Relaxed structures: Cd5S4Se

One point defect at a time was put into Cd5S4Se: S vacancy; Cd vacancy (next to 4 S). The perfect cell has 30 atoms. Its lattice was held, and the atoms relaxed.

Cd5S4Se (I-4), relaxed in r2SCAN+D3(BJ):
{"group": "I-4", "cell": {"a": 9.324, "c": 5.898}, "sites": [["Cd", "2a", 0, 0, 0], ["Cd", "8g", 0.1035, 0.295, 0.5098], ["S", "8g", 0.0995, 0.8024, 0.7497], ["Se", "2c", 0, 0.5, 0.25]]}

A neutral S vacancy in Cd5S4Se (I-4), 30-atom cell, relaxed in r2SCAN:
29
Lattice="-9.3716 0 0 0 -9.3716 0 -4.6858 -4.6858 8.8929" pbc="T T T"
Cd -5.732 -1.984 0.003
Cd -7.038 -6.004 0.186
Cd -4.241 -7.351 0.296
S -2.04 -8.345 1.417
Se -9.171 -4.759 1.42
S -7.55 -0.859 1.417
S -3.732 -2.837 1.454
Cd -6.45 -8.096 2.466
Cd -2.792 -10.264 2.909
Cd -10.302 -6.612 2.949
Cd -8.405 -2.719 2.951
Cd -4.484 -4.341 3.282
Se -4.825 -9.316 4.341
S -8.334 -7.546 4.294
S -10.323 -11.234 4.408
S -2.79 -5.704 4.493
S -6.573 -3.727 4.484
Cd -9.307 -9.351 5.863
Cd -7.465 -5.724 5.857
Cd -11.271 -3.733 5.91
Cd -3.713 -7.602 6.042
Cd -5.721 -11.211 6.055
S -13.13 -12.172 7.405
S -5.628 -6.593 7.416
Se -9.362 -4.713 7.44
S -7.642 -10.379 7.526
S -11.2 -8.626 7.461
Cd -4.808 -14.008 8.86
Cd -6.529 -8.511 8.86

A neutral S vacancy in Cd5S4Se (I-4), 30-atom cell, relaxed in PBEsol:
29
Lattice="-9.2872 0 0 0 -9.2872 0 -4.6436 -4.6436 8.8136" pbc="T T T"
Cd -5.68 -1.968 0.005
Cd -6.97 -5.955 0.184
Cd -4.206 -7.286 0.295
S -2.026 -8.269 1.404
Se -9.083 -4.718 1.404
S -3.696 -2.808 1.439
S -7.482 -0.849 1.405
Cd -6.39 -8.016 2.434
Cd -2.768 -10.174 2.887
Cd -10.209 -6.553 2.925
Cd -8.329 -2.694 2.927
Cd -4.444 -4.31 3.246
Se -4.788 -9.226 4.3
S -8.254 -7.479 4.252
S -10.23 -11.131 4.371
S -6.514 -3.692 4.444
S -2.762 -5.657 4.456
Cd -9.22 -9.265 5.811
Cd -7.396 -5.671 5.802
Cd -11.176 -3.698 5.854
Cd -5.67 -11.11 6
Cd -3.678 -7.533 5.992
S -13.013 -12.06 7.343
S -11.098 -8.554 7.398
S -5.578 -6.533 7.351
Se -9.279 -4.668 7.374
S -7.576 -10.29 7.462
Cd -4.765 -13.882 8.784
Cd -6.472 -8.434 8.781

A neutral S vacancy in Cd5S4Se (I-4), 30-atom cell, relaxed in r2SCAN+D3(BJ):
29
Lattice="-9.3237 0 0 0 -9.3237 0 -4.6619 -4.6619 8.8474" pbc="T T T"
Cd -5.706 -1.968 0.005
Cd -6.989 -5.965 0.197
Cd -4.225 -7.299 0.312
S -2.037 -8.301 1.409
Se -9.117 -4.733 1.413
S -3.717 -2.834 1.441
S -7.508 -0.838 1.416
Cd -6.403 -8.027 2.449
Cd -2.785 -10.221 2.892
Cd -10.247 -6.58 2.935
Cd -8.358 -2.696 2.936
Cd -4.479 -4.364 3.234
Se -4.81 -9.27 4.315
S -8.284 -7.508 4.27
S -10.274 -11.177 4.384
S -2.778 -5.685 4.47
S -6.539 -3.715 4.455
Cd -9.254 -9.304 5.829
Cd -7.431 -5.692 5.833
Cd -11.22 -3.716 5.876
Cd -5.691 -11.161 6.022
Cd -3.693 -7.573 6.014
S -13.058 -12.098 7.374
S -11.139 -8.586 7.426
S -5.596 -6.557 7.379
Se -9.314 -4.677 7.409
S -7.604 -10.335 7.49
Cd -4.784 -13.93 8.817
Cd -6.492 -8.471 8.811

A neutral Cd vacancy (next to 4 S) in Cd5S4Se (I-4), 30-atom cell, spin-polarized, relaxed in r2SCAN:
{"group": "I-4", "cell": {"a": 9.372, "c": 17.786}, "sites": [["Cd", "4e", 0, 0, 0.3327], ["Cd", "8g", 0.1006, 0.7088, 0.1613], ["Cd", "8g", 0.1054, 0.7095, 0.8324], ["Cd", "8g", 0.1077, 0.7028, 0.4952], ["S", "8g", 0.0974, 0.1945, 0.082], ["S", "8g", 0.0992, 0.1977, 0.4167], ["S", "8g", 0.1, 0.1991, 0.7501], ["Se", "2c", 0, 0.5, 0.25], ["Se", "4f", 0, 0.5, 0.5836]]}

A neutral Cd vacancy (next to 4 S) in Cd5S4Se (I-4), 30-atom cell, spin-polarized, relaxed in PBEsol (doubtful):
{"group": "I-4", "cell": {"a": 9.287, "c": 17.627}, "sites": [["Cd", "4e", 0, 0, 0.333], ["Cd", "8g", 0.0977, 0.7089, 0.1608], ["Cd", "8g", 0.107, 0.7108, 0.8327], ["Cd", "8g", 0.109, 0.702, 0.494], ["S", "8g", 0.096, 0.1894, 0.08], ["S", "8g", 0.0999, 0.1989, 0.7503], ["S", "8g", 0.0999, 0.1983, 0.4169], ["Se", "2c", 0, 0.5, 0.25], ["Se", "4f", 0, 0.5, 0.5836]]}

A neutral Cd vacancy (next to 4 S) in Cd5S4Se (I-4), 30-atom cell, spin-polarized, relaxed in r2SCAN+D3(BJ):
{"group": "I-4", "cell": {"a": 9.324, "c": 17.695}, "sites": [["Cd", "4e", 0, 0, 0.3329], ["Cd", "8g", 0.0991, 0.7092, 0.1608], ["Cd", "8g", 0.1047, 0.7107, 0.8328], ["Cd", "8g", 0.1103, 0.7024, 0.4951], ["S", "8g", 0.0953, 0.189, 0.0801], ["S", "8g", 0.098, 0.1988, 0.4169], ["S", "8g", 0.101, 0.1993, 0.7497], ["Se", "2c", 0, 0.5, 0.25], ["Se", "4f", 0, 0.5, 0.5834]]}
